Crystal record: Na2InAlSe3S (P1)

This crystal was built from Ag2InAlSe4 (I-4) by replacing Ag by Na, then replacing 25% of the Se by S in an ordered pattern.

Our DFT code relaxed the cell in r2SCAN, with our DFT code's soft PAW datasets, plane waves to 500 eV, Gaussian smearing of 0.02 eV. That geometry also served for G0W0@r2SCAN (VASP). A copy was also relaxed with PBEsol (our DFT code).

Computing times, on virtual CPUs of a shared AMD EPYC server
Method | k-points | One run
r2SCAN (our DFT code) | 5×5×5 | 2.7 min on 1 CPU
PBEsol (our DFT code) | 5×5×5 | 93 s on 1 CPU
r2SCAN+SOC (our DFT code) | 5×5×5 | 2.1 min on 2 CPUs
HSE06 (our DFT code) | 3×3×3 | 77 s on 1 CPU
G0W0@r2SCAN (VASP) | 3×3×3 | not given
evGW0@PBEsol (VASP) | 3×3×3 | not given
One run is the wall time to compute the 8-atom cell from scratch, at fixed geometry with those k-points, plus any analysis of its bands, orbitals and charges, which differs between methods.

The G0W0@r2SCAN gap is rough, as its basis and k-mesh aren't fully converged. The formation energy's elemental references include the S8 molecule.

data_Na2InAlSe3S
_symmetry_space_group_name_H-M 'P1'
_symmetry_Int_Tables_number 1
_cell_length_a 6.573
_cell_length_b 6.642
_cell_length_c 6.755
_cell_angle_alpha 118.92
_cell_angle_beta 117.73
_cell_angle_gamma 90.66
loop_
_atom_site_label
_atom_site_fract_x
_atom_site_fract_y
_atom_site_fract_z
Al1 0.2524 0.7538 0.493
S1 0.3679 0.8277 0.2625
Se1 0.5718 0.6373 0.7332
Se2 0.8954 0.4338 0.262
Se3 0.1613 0.1055 0.7329
Na1 0.0198 0.0019 0.0255
Na2 0.7346 0.2346 0.4882
In1 0.497 0.5054 0.0028

Method | Band gap (eV) | Formation energy (eV/atom) | Volume per atom (Å³) | Mean static permittivity
r2SCAN | 2.69 | −1.152 | 27.19 | 7.7
G0W0@r2SCAN | 3.75 | n/a | n/a | n/a
PBEsol | 2.05 | −0.929 | 26.78 | 8.6

In r2SCAN the gap is direct; the valence edge is mainly Se p. The self-consistent evGW0@PBEsol in the program VASP gives a band gap of 3.53 eV.

At 0 K, r2SCAN finds no imaginary vibration at the zone centre, though the machine-learned potential PET-OMAD-S finds a vibration that is very soft or unstable.